Computed properties of Ni2PtCuAl2 (P-4m2)

Ni2PtCuAl2 was derived from Co2PtCuAl2 (P-4m2; itself made from Al2Cu by substitution) by replacing Co by Ni.

PBEsol: plane-wave DFT (VASP), gave the structure
MACE-MPA-0: machine-learned potential, relaxed for itself

Computing times, on virtual CPUs of a shared server
Method | k-points | One run
PBEsol (VASP) | 10×10×8 | 1.8 min on 1 CPU
SCAN (VASP) | 10×10×8 | 6.7 min on 2 CPUs
MACE-MPA-0 | n/a | under 1 s on 1 CPU
One run is the wall time to compute the 6-atom cell from scratch, at fixed geometry with those k-points, plus any analysis of its bands, orbitals and charges, which differs between methods.

A machine-learned potential finds that this structure, once disturbed, distorts and gains at least 171 meV per atom. The density of states is a broadened average over interpolated bands, and can be 20% or more from the value at the Fermi level itself. The properties listed below are for a state with no moment on Ni.

The crystal is tetragonal (P-4m2). Its primitive cell in POSCAR format:
Ni2PtCuAl2
1.0
4.1299 0 0
0 4.1299 0
0 0 5.2787
Al Ni Cu Pt
2 2 1 1
Direct
0 0.5 0.2575
0.5 0 0.7425
0.5 0 0.2725
0 0.5 0.7275
0 0 0.5
0 0 0

Formation energy (eV/atom): PBEsol gives −0.176, MACE-MPA-0 gives −0.205
Volume per atom (Å³): PBEsol gives 15.01, MACE-MPA-0 gives 15.60
Density of states at E_F (states/eV per atom): PBEsol gives 0.61

It has no band gap in PBEsol, and the states at the Fermi level are mainly Ni d. The force field EAM has no result, as it relaxes the crystal to another structure.

At 0 K, MACE-MPA-0 finds it unstable, with imaginary vibration at the zone centre (down to 68i cm⁻¹).